Relaxed structures: TaNb2CrN4

In TaNb2CrN4, every Nb atom was replaced by V or Ru. Each began in the structure of TaNb2CrN4, and the atoms and the lattice relaxed within its symmetry.

TaNb2CrN4 (R3m), spin-polarized, unstable to distortion according to a learned potential, relaxed in PBEsol (VASP):
{"group": "R3m", "cell": {"a": 3.089, "c": 29.302}, "sites": [["Cr", "3a", 0, 0, 0.3848], ["N", "3a", 0, 0, 0.2525], ["N", "3a", 0, 0, 0.4974], ["N", "3a", 0, 0, 0.7412], ["N", "3a", 0, 0, 0.9998], ["Nb", "3a", 0, 0, 0.1201], ["Nb", "3a", 0, 0, 0.8782], ["Ta", "3a", 0, 0, 0.626]]}

TaNb2CrN4 (R3m), spin-polarized, unstable to distortion according to a learned potential, relaxed in BEEF-vdW (VASP):
{"group": "R3m", "cell": {"a": 3.094, "c": 30.111}, "sites": [["Cr", "3a", 0, 0, 0.3765], ["N", "3a", 0, 0, 0.0025], ["N", "3a", 0, 0, 0.2526], ["N", "3a", 0, 0, 0.4989], ["N", "3a", 0, 0, 0.7447], ["Nb", "3a", 0, 0, 0.1228], ["Nb", "3a", 0, 0, 0.8756], ["Ta", "3a", 0, 0, 0.6264]]}

TaV2CrN4 (R3m), spin-polarized, unstable to distortion according to a learned potential, relaxed in PBEsol (VASP) (doubtful):
{"group": "R3m", "cell": {"a": 2.994, "c": 28.131}, "sites": [["Cr", "3a", 0, 0, 0.6152], ["N", "3a", 0, 0, 0.2515], ["N", "3a", 0, 0, 0.5031], ["N", "3a", 0, 0, 0.7551], ["N", "3a", 0, 0, 0.9982], ["Ta", "3a", 0, 0, 0.3767], ["V", "3a", 0, 0, 0.1232], ["V", "3a", 0, 0, 0.877]]}

TaRu2CrN4 (R3m), spin-polarized, unstable to distortion according to a learned potential, relaxed in PBEsol (VASP):
{"group": "R3m", "cell": {"a": 3.158, "c": 27.008}, "sites": [["Cr", "3a", 0, 0, 0.6207], ["N", "3a", 0, 0, 0.0004], ["N", "3a", 0, 0, 0.2483], ["N", "3a", 0, 0, 0.4944], ["N", "3a", 0, 0, 0.7509], ["Ru", "3a", 0, 0, 0.1233], ["Ru", "3a", 0, 0, 0.8823], ["Ta", "3a", 0, 0, 0.3796]]}

TaRu2CrN4 (R3m), spin-polarized, unstable to distortion according to a learned potential, relaxed in BEEF-vdW (VASP):
{"group": "R3m", "cell": {"a": 3.188, "c": 28.037}, "sites": [["Cr", "3a", 0, 0, 0.378], ["N", "3a", 0, 0, 0.2525], ["N", "3a", 0, 0, 0.5076], ["N", "3a", 0, 0, 0.7509], ["N", "3a", 0, 0, 0.9986], ["Ru", "3a", 0, 0, 0.1164], ["Ru", "3a", 0, 0, 0.8764], ["Ta", "3a", 0, 0, 0.6195]]}

TaV2CrN4 (R3m), held on the lattice of TaNb2CrN4, spin-polarized, relaxed in r2SCAN (VASP):
{"group": "R3m", "cell": {"a": 3.08, "c": 30.188}, "sites": [["Cr", "3a", 0, 0, 0.3778], ["N", "3a", 0, 0, 0.2476], ["N", "3a", 0, 0, 0.4982], ["N", "3a", 0, 0, 0.7483], ["N", "3a", 0, 0, 0.9994], ["Ta", "3a", 0, 0, 0.6229], ["V", "3a", 0, 0, 0.1282], ["V", "3a", 0, 0, 0.8775]]}

TaV2CrN4 (R3m), held on the lattice of TaNb2CrN4, spin-polarized, relaxed in PBEsol (VASP) (doubtful):
{"group": "R3m", "cell": {"a": 3.089, "c": 29.301}, "sites": [["Cr", "3a", 0, 0, 0.3863], ["N", "3a", 0, 0, 0.2453], ["N", "3a", 0, 0, 0.4968], ["N", "3a", 0, 0, 0.7483], ["N", "3a", 0, 0, 0.9979], ["Ta", "3a", 0, 0, 0.6223], ["V", "3a", 0, 0, 0.1249], ["V", "3a", 0, 0, 0.8783]]}
